Relaxed structures from a DFT study of Co on Al's site in AlF3 (R-3c)

They can include metastable forms and reference structures, such as a clean host or a free molecule. Learned potentials proposed many of the starting structures, and made any amorphous part.

A periodic cell (Al37CoF114, atomic moments summing to 4 μB), relaxed in r2SCAN:
152
Lattice="0 0 -12.4844 7.326 9.8692 4.1615 12.21 -1.4099 -4.1615" pbc="T T T"
F 12.743 0.055 -15.547
Al 12.217 1.435 -14.544
F 6.313 0.339 -13.522
F 11.195 0.345 -13.526
F 8.754 1.061 -13.524
F 13.638 1.107 -13.476
F 11.774 2.834 -13.516
Al 4.877 0.001 -12.484
Al 9.765 -0.001 -12.48
Al 12.211 4.239 -12.478
F 3.432 -0.35 -11.454
F 10.782 -1.065 -11.444
F 8.334 -0.335 -11.434
F 5.289 1.407 -11.44
F 10.187 1.413 -11.445
F 3.446 3.163 -11.441
F 8.335 3.155 -11.447
F 13.225 3.168 -11.443
F 5.893 3.883 -11.448
F 10.777 3.897 -11.441
F 15.666 3.894 -11.442
F 12.632 5.645 -11.441
F 15.65 7.381 -11.431
F 18.044 8.168 -11.378
Al 4.877 2.822 -10.403
Al 9.767 2.824 -10.406
Al 14.656 2.822 -10.403
Al 17.073 7.034 -10.377
Al 12.211 7.055 -10.404
F 2.024 0.003 -9.364
F 6.898 0.003 -9.367
F 11.794 0.002 -9.367
F 3.866 1.754 -9.363
F 8.753 1.756 -9.364
F 13.644 1.754 -9.364
F 6.309 2.482 -9.367
F 11.203 2.486 -9.376
F 4.456 4.226 -9.359
F 9.345 4.234 -9.365
F 14.227 4.228 -9.36
F 6.315 5.944 -9.38
F 11.193 5.99 -9.366
F 16.078 5.958 -9.353
F 8.743 6.715 -9.357
F 13.639 6.707 -9.36
F 11.788 8.464 -9.366
F 16.65 8.44 -9.325
Al 2.442 1.415 -8.316
Al 7.317 1.414 -8.33
Al 12.207 1.415 -8.332
Al 4.888 5.64 -8.324
Al 9.766 5.644 -8.324
Al 14.642 5.634 -8.315
F 3.455 0.34 -7.283
F 8.319 0.333 -7.292
F 13.222 0.351 -7.286
F 1.014 1.064 -7.279
F 5.891 1.071 -7.286
F 10.752 1.081 -7.323
F 2.873 2.818 -7.269
F 7.744 2.82 -7.286
F 12.623 2.819 -7.284
F 5.898 4.578 -7.277
F 10.776 4.568 -7.286
F 15.655 4.564 -7.279
F 8.34 5.301 -7.28
F 13.213 5.299 -7.28
F 10.205 7.039 -7.267
F 15.065 7.049 -7.282
F 5.306 7.061 -7.287
F 13.213 8.801 -7.28
F 8.316 8.693 -7.23
Al 9.752 0.014 -6.267
Al 0 0 -6.242
Al 4.887 -0.002 -6.243
Al 7.332 4.231 -6.242
Al 12.204 4.228 -6.242
Al 9.784 8.445 -6.217
Al 14.649 8.461 -6.241
F 11.22 -0.234 -5.255
F 6.323 -0.342 -5.205
F 4.471 1.41 -5.202
F 9.331 1.421 -5.217
F 14.23 1.398 -5.197
F 6.323 3.16 -5.205
F 11.196 3.158 -5.205
F 3.881 3.895 -5.206
F 8.759 3.891 -5.199
F 13.637 3.881 -5.207
F 6.913 5.64 -5.2
F 11.792 5.639 -5.198
F 16.663 5.641 -5.216
F 8.784 7.378 -5.161
F 13.645 7.388 -5.199
F 18.522 7.395 -5.205
F 6.314 8.108 -5.198
F 11.217 8.126 -5.193
F 16.081 8.119 -5.201
Al 4.894 2.825 -4.169
Al 9.77 2.815 -4.161
Al 14.648 2.819 -4.16
Al 7.329 7.044 -4.153
Al 12.218 7.045 -4.154
Al 17.094 7.044 -4.168
F 2.885 0.02 -3.159
F 7.748 -0.005 -3.118
F 10.792 1.744 -3.128
F 5.896 1.752 -3.124
F 3.458 2.501 -3.132
F 8.343 2.469 -3.118
F 13.221 2.515 -3.104
F 5.309 4.232 -3.124
F 10.191 4.225 -3.119
F 15.08 4.232 -3.126
F 8.332 5.973 -3.109
F 13.227 5.977 -3.118
F 5.892 6.705 -3.121
F 10.783 6.703 -3.12
F 15.669 6.705 -3.122
F 7.741 8.457 -3.118
F 12.638 8.457 -3.117
F 17.512 8.456 -3.121
Al 2.463 1.425 -2.108
Al 7.325 1.404 -2.081
Al 4.88 5.637 -2.081
Al 9.769 5.635 -2.079
Al 14.659 5.637 -2.081
F 1.492 0.291 -1.107
F 3.886 1.078 -1.053
F 11.202 8.794 -1.05
F 6.903 2.814 -1.044
F 3.869 4.565 -1.042
F 8.758 4.562 -1.043
F 13.643 4.576 -1.037
F 6.31 5.292 -1.041
F 11.201 5.304 -1.037
F 16.09 5.296 -1.044
F 9.349 7.046 -1.039
F 14.247 7.052 -1.044
F 16.104 8.809 -1.031
F 8.754 9.524 -1.041
Co 0 0 0
Al 7.325 4.22 -0.006
Al 9.771 8.46 -0.005
Al 14.659 8.458 0
F 7.761 5.625 1.031
F 5.897 7.352 0.992
F 10.782 7.398 1.04
F 8.341 8.114 1.041
F 13.222 8.12 1.037
Al 7.318 7.024 2.059
F 6.793 8.404 3.063

A periodic cell (Al37CoF114, charge +2, atomic moments summing to 2 μB), relaxed in r2SCAN:
152
Lattice="0 0 -12.4844 7.326 9.8692 4.1615 12.21 -1.4099 -4.1615" pbc="T T T"
F 12.754 -0.053 -15.618
Al 12.191 1.454 -14.53
F 11.205 0.327 -13.555
F 6.303 0.346 -13.525
F 8.757 1.055 -13.529
F 13.623 1.056 -13.539
F 11.767 2.839 -13.513
Al 4.879 -0.003 -12.482
Al 9.77 0.001 -12.483
Al 12.207 4.248 -12.47
F 8.336 -0.354 -11.456
F 3.408 -0.347 -11.466
F 10.194 1.411 -11.452
F 8.338 3.149 -11.454
F 5.897 3.884 -11.452
F 18.088 8.252 -11.457
F 10.782 -1.064 -11.449
F 5.28 1.405 -11.446
F 3.447 3.163 -11.444
F 13.22 3.166 -11.443
F 10.78 3.898 -11.432
F 15.669 3.904 -11.437
F 12.632 5.647 -11.432
F 15.693 7.403 -11.443
Al 4.878 2.824 -10.407
Al 9.766 2.822 -10.406
Al 14.653 2.823 -10.404
Al 17.066 7.012 -10.366
Al 12.211 7.055 -10.401
F 2.008 0.002 -9.393
F 6.901 0.007 -9.378
F 11.796 0.001 -9.36
F 13.646 1.748 -9.354
F 3.861 1.758 -9.366
F 8.753 1.756 -9.362
F 6.307 2.484 -9.373
F 11.187 2.474 -9.353
F 4.472 4.238 -9.366
F 9.339 4.245 -9.374
F 14.224 4.222 -9.354
F 6.32 6.011 -9.364
F 11.185 6 -9.358
F 16.079 5.953 -9.35
F 13.641 6.703 -9.359
F 11.791 8.464 -9.363
F 16.693 8.452 -9.378
F 8.731 6.746 -9.343
Al 2.441 1.409 -8.322
Al 7.309 1.418 -8.338
Al 12.21 1.41 -8.325
Al 4.884 5.645 -8.322
Al 9.763 5.641 -8.324
Al 14.637 5.628 -8.308
F 3.45 0.335 -7.29
F 8.309 0.331 -7.295
F 13.212 0.329 -7.254
F 10.78 1.048 -7.27
F 1.013 1.062 -7.288
F 5.883 1.07 -7.294
F 2.852 2.826 -7.292
F 7.739 2.818 -7.287
F 12.619 2.811 -7.278
F 5.901 4.593 -7.284
F 10.775 4.582 -7.28
F 15.654 4.569 -7.268
F 8.339 5.299 -7.285
F 13.211 5.296 -7.275
F 15.066 7.047 -7.282
F 5.324 7.093 -7.304
F 10.162 7.067 -7.28
F 8.23 8.716 -7.296
F 13.205 8.8 -7.273
Al 9.721 0.006 -6.278
Al 0 0 -6.242
Al 4.885 0.001 -6.243
Al 7.331 4.233 -6.244
Al 12.205 4.227 -6.24
Al 9.815 8.453 -6.206
Al 14.651 8.459 -6.241
F 6.331 -0.341 -5.211
F 11.307 -0.256 -5.189
F 4.469 1.413 -5.203
F 9.373 1.392 -5.205
F 14.213 1.367 -5.181
F 6.325 3.164 -5.21
F 11.197 3.16 -5.199
F 3.882 3.89 -5.217
F 8.76 3.878 -5.204
F 13.634 3.866 -5.2
F 6.917 5.648 -5.207
F 11.797 5.642 -5.197
F 16.684 5.634 -5.192
F 8.755 7.412 -5.215
F 13.653 7.389 -5.191
F 18.523 7.397 -5.197
F 6.324 8.131 -5.23
F 11.226 8.129 -5.19
F 16.086 8.124 -5.195
Al 4.899 2.832 -4.176
Al 9.773 2.818 -4.161
Al 14.652 2.814 -4.163
Al 7.326 7.05 -4.159
Al 17.095 7.051 -4.163
Al 12.227 7.042 -4.147
F 2.843 0.008 -3.107
F 7.744 -0.005 -3.122
F 10.804 1.713 -3.142
F 5.895 1.756 -3.126
F 13.215 2.448 -3.121
F 3.457 2.507 -3.135
F 8.351 2.46 -3.127
F 5.311 4.237 -3.13
F 10.197 4.215 -3.111
F 15.064 4.221 -3.119
F 8.349 5.985 -3.131
F 13.229 5.975 -3.111
F 5.89 6.711 -3.13
F 10.783 6.704 -3.122
F 15.675 6.702 -3.119
F 7.74 8.459 -3.125
F 12.635 8.453 -3.107
F 17.528 8.457 -3.092
Al 2.47 1.447 -2.118
Al 7.325 1.404 -2.084
Al 4.883 5.637 -2.08
Al 9.77 5.638 -2.079
Al 14.658 5.635 -2.078
F 6.904 2.813 -1.053
F 8.756 4.562 -1.053
F 1.448 0.208 -1.027
F 3.843 1.056 -1.041
F 3.867 4.555 -1.047
F 13.639 4.576 -1.033
F 6.316 5.293 -1.042
F 11.198 5.311 -1.031
F 16.088 5.296 -1.041
F 9.342 7.048 -1.033
F 14.255 7.054 -1.039
F 11.2 8.813 -1.029
F 16.128 8.807 -1.019
F 8.754 9.523 -1.036
Co -0.001 -0.001 -0.001
Al 7.329 4.212 -0.015
Al 9.766 8.459 -0.002
Al 14.657 8.462 -0.003
F 7.769 5.621 1.029
F 10.778 7.405 1.045
F 13.232 8.113 1.04
F 5.913 7.403 1.054
F 8.33 8.132 1.07
Al 7.345 7.005 2.046
F 6.781 8.512 3.133

A periodic cell (Al37CoF114, charge -1, atomic moments summing to 3 μB), relaxed in r2SCAN:
152
Lattice="0 0 -12.4844 7.326 9.8692 4.1615 12.21 -1.4099 -4.1615" pbc="T T T"
F 12.799 0.106 -15.517
Al 12.232 1.424 -14.554
F 6.329 0.333 -13.512
F 11.193 0.353 -13.512
F 8.756 1.065 -13.522
F 11.775 2.835 -13.515
F 13.647 1.143 -13.437
Al 4.874 0.007 -12.485
Al 9.767 -0.005 -12.482
Al 12.211 4.234 -12.485
F 10.781 -1.065 -11.438
F 3.456 -0.353 -11.445
F 8.336 -0.319 -11.417
F 5.299 1.41 -11.431
F 10.184 1.413 -11.441
F 3.448 3.167 -11.436
F 8.337 3.157 -11.444
F 13.227 3.17 -11.443
F 5.893 3.882 -11.444
F 10.777 3.897 -11.447
F 15.665 3.885 -11.446
F 12.631 5.644 -11.447
F 15.59 7.349 -11.416
F 17.928 8.211 -11.357
Al 4.876 2.823 -10.398
Al 9.772 2.824 -10.403
Al 14.657 2.818 -10.404
Al 12.209 7.057 -10.409
Al 17.071 7.061 -10.393
F 2.034 0 -9.351
F 6.896 0.003 -9.361
F 11.794 0 -9.369
F 3.87 1.753 -9.359
F 8.752 1.761 -9.364
F 13.641 1.755 -9.366
F 6.311 2.482 -9.359
F 11.218 2.49 -9.39
F 4.449 4.221 -9.351
F 9.352 4.23 -9.361
F 14.23 4.228 -9.364
F 6.314 5.897 -9.391
F 11.197 5.985 -9.376
F 16.078 5.961 -9.353
F 8.749 6.699 -9.363
F 13.636 6.707 -9.363
F 11.793 8.466 -9.37
F 16.609 8.428 -9.276
Al 2.438 1.413 -8.321
Al 7.323 1.413 -8.322
Al 12.205 1.408 -8.324
Al 4.895 5.645 -8.324
Al 14.648 5.639 -8.323
Al 9.769 5.652 -8.322
F 10.718 1.11 -7.369
F 3.456 0.343 -7.279
F 8.317 0.335 -7.292
F 13.227 0.352 -7.294
F 1.013 1.065 -7.277
F 5.892 1.069 -7.283
F 2.881 2.809 -7.255
F 7.741 2.823 -7.282
F 12.627 2.819 -7.286
F 5.897 4.575 -7.27
F 10.779 4.554 -7.296
F 15.656 4.564 -7.285
F 8.344 5.299 -7.275
F 13.216 5.297 -7.287
F 10.261 7.006 -7.254
F 15.061 7.05 -7.281
F 5.292 7.052 -7.283
F 13.223 8.804 -7.284
F 8.345 8.6 -7.195
Al 9.766 0.026 -6.253
Al 0 0 -6.242
Al 4.885 -0.005 -6.242
Al 7.332 4.234 -6.237
Al 12.204 4.225 -6.248
Al 9.769 8.433 -6.231
Al 14.651 8.464 -6.242
F 11.191 -0.141 -5.289
F 6.313 -0.345 -5.2
F 4.475 1.41 -5.204
F 14.244 1.407 -5.201
F 9.275 1.453 -5.23
F 6.32 3.162 -5.198
F 11.192 3.16 -5.209
F 3.88 3.895 -5.199
F 8.757 3.905 -5.189
F 13.639 3.885 -5.215
F 6.909 5.64 -5.199
F 11.794 5.636 -5.203
F 16.655 5.65 -5.229
F 13.644 7.39 -5.202
F 18.523 7.394 -5.208
F 6.309 8.107 -5.19
F 11.219 8.124 -5.192
F 16.079 8.116 -5.205
F 8.818 7.349 -5.115
Al 4.888 2.82 -4.161
Al 9.767 2.808 -4.162
Al 14.641 2.815 -4.16
Al 12.213 7.046 -4.162
Al 17.098 7.046 -4.163
Al 7.331 7.051 -4.16
F 2.927 0.031 -3.208
F 7.743 -0.007 -3.114
F 5.9 1.753 -3.121
F 10.787 1.76 -3.122
F 3.457 2.498 -3.131
F 8.339 2.474 -3.108
F 13.221 2.562 -3.093
F 5.306 4.232 -3.12
F 10.184 4.23 -3.123
F 15.087 4.238 -3.134
F 8.318 5.969 -3.094
F 13.225 5.977 -3.125
F 5.894 6.704 -3.118
F 10.784 6.699 -3.12
F 15.665 6.706 -3.125
F 7.741 8.459 -3.115
F 12.639 8.457 -3.123
F 17.502 8.46 -3.133
Al 2.465 1.398 -2.092
Al 7.327 1.402 -2.076
Al 4.879 5.641 -2.081
Al 9.764 5.636 -2.081
Al 14.66 5.637 -2.087
F 1.608 0.248 -1.128
F 3.946 1.11 -1.068
F 14.237 7.049 -1.053
F 11.2 8.778 -1.068
F 6.905 2.815 -1.037
F 3.871 4.574 -1.038
F 8.759 4.562 -1.038
F 13.643 4.577 -1.041
F 6.309 5.289 -1.042
F 11.198 5.302 -1.041
F 16.088 5.293 -1.049
F 9.352 7.047 -1.044
F 16.08 8.812 -1.039
F 8.755 9.524 -1.046
Co 0 0 0
Al 7.324 4.225 0.001
Al 9.769 8.464 -0.002
Al 14.662 8.452 0.001
F 7.761 5.625 1.031
F 5.889 7.317 0.953
F 10.78 7.394 1.037
F 8.343 8.106 1.028
F 13.206 8.126 1.028
Al 7.304 7.035 2.07
F 6.737 8.353 3.032

A periodic cell (Al37CoF114, charge +1, atomic moments summing to 1 μB), relaxed in r2SCAN:
152
Lattice="0 0 -12.4844 7.326 9.8692 4.1615 12.21 -1.4099 -4.1615" pbc="T T T"
F 12.745 -0.043 -15.615
Al 12.193 1.45 -14.534
F 11.205 0.331 -13.55
F 6.307 0.344 -13.529
F 8.759 1.058 -13.529
F 13.625 1.057 -13.538
F 11.771 2.837 -13.514
Al 4.883 -0.002 -12.484
Al 9.767 0.001 -12.482
Al 12.209 4.248 -12.468
F 8.335 -0.352 -11.454
F 3.415 -0.344 -11.461
F 10.195 1.412 -11.453
F 8.337 3.152 -11.452
F 5.897 3.887 -11.453
F 18.084 8.238 -11.458
F 10.783 -1.064 -11.449
F 5.286 1.405 -11.447
F 3.448 3.161 -11.446
F 13.22 3.165 -11.441
F 10.78 3.897 -11.432
F 15.669 3.903 -11.437
F 12.634 5.649 -11.432
F 15.69 7.4 -11.444
Al 4.88 2.824 -10.41
Al 9.764 2.822 -10.405
Al 14.652 2.824 -10.402
Al 17.069 7.015 -10.373
Al 12.212 7.056 -10.397
F 2.01 0.002 -9.389
F 6.9 0.004 -9.374
F 11.796 0 -9.358
F 13.647 1.747 -9.354
F 3.863 1.756 -9.367
F 8.754 1.751 -9.366
F 6.309 2.486 -9.374
F 11.189 2.475 -9.354
F 4.47 4.237 -9.368
F 9.339 4.242 -9.37
F 14.224 4.226 -9.355
F 6.322 6.009 -9.364
F 11.187 5.995 -9.359
F 16.08 5.957 -9.352
F 13.641 6.707 -9.355
F 11.787 8.465 -9.361
F 16.694 8.452 -9.378
F 8.737 6.74 -9.348
Al 2.444 1.411 -8.32
Al 7.31 1.417 -8.339
Al 12.21 1.412 -8.325
Al 4.883 5.642 -8.324
Al 9.766 5.639 -8.323
Al 14.639 5.63 -8.307
F 3.451 0.335 -7.291
F 8.314 0.333 -7.293
F 13.214 0.332 -7.255
F 10.782 1.049 -7.268
F 1.014 1.065 -7.287
F 5.887 1.074 -7.291
F 2.854 2.827 -7.291
F 7.745 2.82 -7.291
F 12.623 2.813 -7.278
F 5.901 4.589 -7.287
F 10.777 4.58 -7.278
F 15.657 4.567 -7.272
F 8.34 5.304 -7.285
F 13.213 5.297 -7.272
F 15.071 7.047 -7.28
F 5.321 7.083 -7.298
F 10.168 7.068 -7.282
F 8.243 8.722 -7.293
F 13.206 8.798 -7.275
Al 9.726 0.005 -6.273
Al 0.001 0 -6.242
Al 4.888 0.003 -6.244
Al 7.332 4.232 -6.249
Al 12.206 4.228 -6.236
Al 9.812 8.455 -6.211
Al 14.65 8.457 -6.24
F 6.332 -0.338 -5.21
F 11.296 -0.263 -5.192
F 4.466 1.414 -5.205
F 9.371 1.391 -5.202
F 14.216 1.376 -5.186
F 6.325 3.163 -5.213
F 11.198 3.157 -5.199
F 3.881 3.893 -5.214
F 8.762 3.88 -5.207
F 13.637 3.871 -5.198
F 6.915 5.647 -5.207
F 11.793 5.641 -5.194
F 16.683 5.633 -5.194
F 8.756 7.411 -5.216
F 13.651 7.386 -5.193
F 18.524 7.395 -5.197
F 6.324 8.129 -5.229
F 11.224 8.128 -5.192
F 16.086 8.125 -5.194
Al 4.899 2.83 -4.178
Al 9.772 2.821 -4.162
Al 14.655 2.818 -4.161
Al 7.327 7.048 -4.16
Al 17.094 7.049 -4.164
Al 12.227 7.043 -4.146
F 2.845 0.009 -3.107
F 7.75 -0.004 -3.124
F 10.801 1.721 -3.137
F 5.896 1.753 -3.129
F 3.458 2.504 -3.132
F 8.351 2.466 -3.126
F 13.216 2.451 -3.121
F 5.313 4.235 -3.13
F 10.199 4.218 -3.114
F 15.067 4.223 -3.116
F 8.348 5.985 -3.13
F 13.229 5.975 -3.11
F 5.891 6.714 -3.131
F 10.784 6.709 -3.119
F 15.674 6.704 -3.118
F 7.741 8.46 -3.127
F 12.638 8.456 -3.11
F 17.527 8.458 -3.095
Al 2.469 1.446 -2.111
Al 7.326 1.405 -2.087
Al 4.885 5.636 -2.083
Al 9.773 5.639 -2.079
Al 14.658 5.637 -2.075
F 6.904 2.812 -1.052
F 8.758 4.564 -1.052
F 1.454 0.221 -1.027
F 3.848 1.061 -1.041
F 3.868 4.557 -1.048
F 13.64 4.574 -1.032
F 6.317 5.296 -1.043
F 11.2 5.309 -1.032
F 16.089 5.3 -1.039
F 9.343 7.049 -1.032
F 14.252 7.055 -1.037
F 11.202 8.812 -1.031
F 16.123 8.804 -1.024
F 8.755 9.524 -1.036
Co 0.001 0 0
Al 7.329 4.214 -0.016
Al 9.771 8.459 -0.003
Al 14.654 8.463 0
F 7.766 5.624 1.03
F 10.779 7.402 1.044
F 13.231 8.117 1.045
F 5.912 7.403 1.053
F 8.334 8.13 1.065
Al 7.344 7.012 2.05
F 6.793 8.501 3.13

A periodic cell (Al15CoF48, charge +2, net moment 2 μB), relaxed in HSE06:
64
Lattice="-4.884 -8.4593 0 -9.768 0 0 -4.884 -2.8198 -8.323" pbc="T T T"
F -9.194 -9.978 -7.333
F -14.288 -9.882 -7.282
F -16.061 -8.063 -7.284
F -11.139 -8.146 -7.327
F -13.599 -7.436 -7.283
F -8.745 -7.433 -7.258
F -11.825 -5.631 -7.257
F -6.912 -5.582 -7.323
F -13.812 -3.953 -7.306
F -8.728 -3.861 -7.259
F -11.246 -3.199 -7.324
F -6.305 -2.968 -7.319
Al -14.649 -8.459 -6.24
Al -9.805 -8.361 -6.171
Al -7.382 -4.304 -6.18
Al -12.105 -4.246 -6.173
F -15.692 -9.495 -5.198
F -10.782 -9.519 -5.243
F -13.231 -8.844 -5.198
F -8.381 -8.811 -5.203
F -15.026 -7.038 -5.2
F -10.288 -6.996 -5.193
F -8.328 -5.404 -5.194
F -13.202 -5.255 -5.202
F -5.897 -4.58 -5.24
F -10.684 -4.506 -5.188
F -7.715 -2.853 -5.2
F -12.617 -2.818 -5.243
Al -14.65 -5.64 -4.163
Al -9.766 -5.64 -4.162
Al -12.208 -1.41 -4.163
Al -7.324 -1.41 -4.163
F -6.915 -8.461 -3.082
F -11.817 -8.426 -3.125
F -8.848 -6.773 -3.138
F -13.634 -6.699 -3.085
F -6.329 -6.025 -3.124
F -11.203 -5.875 -3.132
F -9.243 -4.283 -3.132
F -4.505 -4.242 -3.125
F -11.151 -2.468 -3.122
F -6.3 -2.436 -3.127
F -8.75 -1.76 -3.083
F -3.839 -1.784 -3.127
Al -7.427 -7.033 -2.152
Al -9.727 -2.918 -2.154
Al -12.15 -6.976 -2.145
Al -4.882 -2.82 -2.085
F -10.804 -7.418 -1.066
F -7.707 -5.648 -1.069
F -10.786 -3.846 -1.067
F -13.226 -8.312 -1.007
F -8.286 -8.081 -1.002
F -5.719 -7.326 -1.02
F -12.619 -5.697 -1.003
F -5.933 -3.843 -1.042
F -3.471 -3.216 -1.041
F -8.393 -3.133 -0.999
F -5.244 -1.397 -1.044
F -10.337 -1.301 -0.993
Al -12.208 -4.23 -0.001
Al -7.324 -4.23 -0.001
Co -9.766 0 -0.001
Al -4.882 0 -0.001

A periodic cell (Al15CoF48, charge +1, net moment 1 μB), relaxed in HSE06:
64
Lattice="-4.884 -8.4593 0 -9.768 0 0 -4.884 -2.8198 -8.323" pbc="T T T"
F -14.264 -9.881 -7.286
F -9.259 -9.93 -7.31
F -16.071 -8.091 -7.286
F -11.162 -8.138 -7.312
F -13.617 -7.422 -7.288
F -8.747 -7.421 -7.28
F -11.812 -5.64 -7.277
F -6.909 -5.608 -7.312
F -13.73 -3.944 -7.309
F -8.739 -3.874 -7.277
F -11.229 -3.188 -7.317
F -6.312 -3.064 -7.316
Al -14.65 -8.464 -6.245
Al -9.781 -8.423 -6.217
Al -7.35 -4.266 -6.218
Al -12.165 -4.241 -6.219
F -15.676 -9.514 -5.202
F -10.779 -9.53 -5.233
F -13.225 -8.827 -5.205
F -8.355 -8.817 -5.211
F -15.044 -7.047 -5.205
F -10.217 -7.034 -5.202
F -13.215 -5.278 -5.207
F -8.33 -5.339 -5.2
F -10.743 -4.553 -5.205
F -5.89 -4.578 -5.236
F -12.623 -2.821 -5.236
F -7.721 -2.835 -5.212
Al -14.649 -5.643 -4.167
Al -9.764 -5.641 -4.165
Al -12.207 -1.415 -4.167
Al -7.324 -1.414 -4.167
F -11.808 -8.45 -3.125
F -6.909 -8.467 -3.1
F -13.64 -6.709 -3.099
F -8.788 -6.732 -3.128
F -6.314 -6.01 -3.126
F -11.2 -5.946 -3.133
F -9.314 -4.249 -3.128
F -4.486 -4.24 -3.129
F -11.176 -2.472 -3.124
F -6.306 -2.459 -3.129
F -8.75 -1.756 -3.102
F -3.856 -1.774 -3.132
Al -12.179 -7.021 -2.116
Al -7.365 -7.047 -2.116
Al -9.75 -2.859 -2.112
Al -4.882 -2.824 -2.089
F -10.791 -7.413 -1.059
F -7.715 -5.65 -1.055
F -10.784 -3.867 -1.055
F -13.218 -8.226 -1.02
F -8.3 -8.101 -1.018
F -5.797 -7.347 -1.026
F -12.624 -5.683 -1.02
F -5.914 -3.866 -1.046
F -3.462 -3.199 -1.048
F -8.366 -3.149 -1.02
F -10.275 -1.362 -1.028
F -5.266 -1.406 -1.048
Al -12.207 -4.234 -0.006
Al -7.324 -4.234 -0.005
Co -9.763 -0.008 -0.006
Al -4.881 -0.004 -0.006

A periodic cell (Al15CoF48, net moment 4 μB), relaxed in HSE06:
64
Lattice="-4.884 -8.4593 0 -9.768 0 0 -4.884 -2.8198 -8.323" pbc="T T T"
F -14.254 -9.876 -7.278
F -16.076 -8.099 -7.279
F -11.175 -8.12 -7.301
F -13.625 -7.409 -7.28
F -8.745 -7.36 -7.263
F -11.779 -5.656 -7.266
F -6.908 -5.619 -7.301
F -8.778 -3.889 -7.264
F -11.218 -3.178 -7.307
F -9.242 -9.814 -7.232
F -13.657 -3.983 -7.235
F -6.381 -3.114 -7.221
Al -14.651 -8.459 -6.243
Al -9.758 -8.437 -6.227
Al -12.191 -4.243 -6.225
Al -7.346 -4.241 -6.224
F -15.675 -9.508 -5.205
F -10.787 -9.527 -5.221
F -13.229 -8.822 -5.206
F -8.346 -8.768 -5.152
F -15.046 -7.046 -5.206
F -10.208 -7.038 -5.2
F -13.191 -5.297 -5.162
F -8.334 -5.326 -5.2
F -10.755 -4.557 -5.203
F -5.891 -4.582 -5.215
F -12.625 -2.809 -5.226
F -7.761 -2.845 -5.16
Al -14.65 -5.639 -4.163
Al -9.766 -5.64 -4.163
Al -12.208 -1.41 -4.163
Al -7.324 -1.41 -4.163
F -11.771 -8.434 -3.165
F -6.34 -5.982 -3.163
F -11.186 -2.512 -3.173
F -6.907 -8.47 -3.099
F -13.64 -6.697 -3.11
F -8.777 -6.723 -3.122
F -11.198 -5.953 -3.126
F -9.324 -4.242 -3.126
F -4.485 -4.233 -3.119
F -6.303 -2.457 -3.119
F -8.744 -1.752 -3.104
F -3.857 -1.771 -3.12
Al -12.185 -7.038 -2.102
Al -7.341 -7.036 -2.1
Al -9.774 -2.842 -2.098
Al -4.881 -2.82 -2.082
F -13.151 -8.165 -1.104
F -10.754 -7.39 -1.062
F -5.875 -7.296 -1.091
F -7.752 -5.623 -1.06
F -10.787 -3.92 -1.064
F -10.289 -1.465 -1.094
F -8.314 -8.101 -1.019
F -12.625 -5.66 -1.024
F -5.906 -3.87 -1.045
F -8.357 -3.159 -1.025
F -3.456 -3.181 -1.047
F -5.278 -1.403 -1.048
Al -12.208 -4.23 -0.001
Al -7.324 -4.229 -0.001
Co -9.766 0 -0.001
Al -4.882 0 -0.001

A periodic cell (Al15CoF48, charge -1, net moment 3 μB), relaxed in HSE06:
64
Lattice="-4.884 -8.4593 0 -9.768 0 0 -4.884 -2.8198 -8.323" pbc="T T T"
F -14.246 -9.875 -7.273
F -16.079 -8.102 -7.27
F -11.183 -8.124 -7.301
F -13.628 -7.403 -7.273
F -8.745 -7.319 -7.257
F -11.732 -5.685 -7.256
F -6.909 -5.625 -7.301
F -8.821 -3.915 -7.257
F -11.21 -3.173 -7.303
F -9.18 -9.762 -7.197
F -13.628 -4.086 -7.198
F -6.49 -3.072 -7.199
Al -14.65 -8.46 -6.246
Al -9.746 -8.449 -6.24
Al -12.209 -4.252 -6.24
Al -7.342 -4.218 -6.24
F -15.673 -9.505 -5.208
F -10.79 -9.532 -5.223
F -13.231 -8.824 -5.21
F -15.043 -7.05 -5.208
F -10.199 -7.041 -5.204
F -8.335 -5.313 -5.203
F -10.763 -4.563 -5.202
F -5.881 -4.582 -5.224
F -12.625 -2.805 -5.223
F -8.342 -8.741 -5.118
F -13.163 -5.319 -5.116
F -7.787 -2.856 -5.118
Al -14.65 -5.64 -4.163
Al -9.766 -5.639 -4.163
Al -12.208 -1.41 -4.163
Al -7.324 -1.41 -4.163
F -11.744 -8.423 -3.208
F -6.368 -5.961 -3.21
F -11.189 -2.538 -3.207
F -6.906 -8.474 -3.102
F -13.65 -6.698 -3.101
F -8.768 -6.716 -3.123
F -11.197 -5.966 -3.123
F -9.332 -4.238 -3.122
F -4.488 -4.229 -3.117
F -6.3 -2.456 -3.115
F -3.859 -1.774 -3.118
F -8.741 -1.747 -3.103
Al -12.189 -7.061 -2.085
Al -7.323 -7.027 -2.086
Al -9.786 -2.83 -2.085
Al -4.881 -2.82 -2.08
F -13.041 -8.207 -1.126
F -10.71 -7.364 -1.069
F -5.904 -7.193 -1.127
F -7.8 -5.594 -1.07
F -10.786 -3.96 -1.068
F -5.904 -3.877 -1.052
F -3.453 -3.177 -1.055
F -10.351 -1.517 -1.128
F -5.285 -1.405 -1.053
F -8.322 -8.106 -1.022
F -12.622 -5.655 -1.024
F -8.349 -3.155 -1.024
Al -12.208 -4.23 -0.001
Al -7.324 -4.23 -0.001
Co -9.766 0 -0.001
Al -4.882 0 -0.001
